Computed properties of Ta5Fe4Co (P4/mmm)

This crystal was built from Ti5Mn4Co (P4/mmm) by replacing Ti by Ta, then replacing Mn by Fe.

How was it computed?
VASP relaxed the cell in PBEsol, with PBE PAW potentials (Fe, Co, Ta_pv), a 500 eV cutoff, Gaussian smearing of 0.1 eV. That geometry also served for r2SCAN (GPAW) and OFR2 (VASP). A copy was also relaxed with the machine-learned potential PET-OMat-S.

Computing times, on virtual CPUs of a shared Intel Xeon server
Method | k-points | One run
PBEsol (VASP) | 11×11×2 | not given
r2SCAN (GPAW) | 11×11×2 | 15 min on 8 CPUs
OFR2 (VASP) | 11×11×2 | not given
PET-OMat-S | n/a | under 1 s on 1 CPU
One run is the wall time to compute the 10-atom cell from scratch, at fixed geometry with those k-points, plus any analysis of its bands, orbitals and charges, which differs between methods.

OFR2 is an orbital-free form of r2SCAN, made for metals, which takes the density's Laplacian in place of the kinetic energy density. The density of states is a broadened average over interpolated bands, and can be 20% or more from the value at the Fermi level itself. The spins were started parallel, and another order may lie lower.

What does the calculation predict?
Formation energy (eV/atom): PBEsol gives −0.167, PET-OMat-S gives −0.153
Spin moment per atom (μB): PBEsol gives 0.51, r2SCAN gives 0.58, OFR2 gives 0.55
Volume per atom (Å³): PBEsol gives 13.90, PET-OMat-S gives 14.41
Bulk modulus (GPa): PET-OMat-S gives 207
Density of states at E_F (states/eV per atom): PBEsol gives 0.83, r2SCAN gives 0.61, OFR2 gives 0.70

It has no band gap in PBEsol, and the states at the Fermi level are mainly Fe d and Ta d.

What is known of its stability?
At 0 K, PET-OMat-S finds no imaginary vibration in a supercell of 40 atoms.

Where are the atoms?
data_Ta5Fe4Co
_symmetry_space_group_name_H-M 'P4/mmm'
_symmetry_Int_Tables_number 123
_cell_length_a 3.033
_cell_length_b 3.033
_cell_length_c 15.112
_cell_angle_alpha 90
_cell_angle_beta 90
_cell_angle_gamma 90
loop_
_atom_site_label
_atom_site_fract_x
_atom_site_fract_y
_atom_site_fract_z
Ta1 0 0 0
Ta2 0 0 0.1997
Ta3 0 0 0.3988
Fe1 0.5 0.5 0.0999
Fe2 0.5 0.5 0.3003
Co1 0.5 0.5 0.5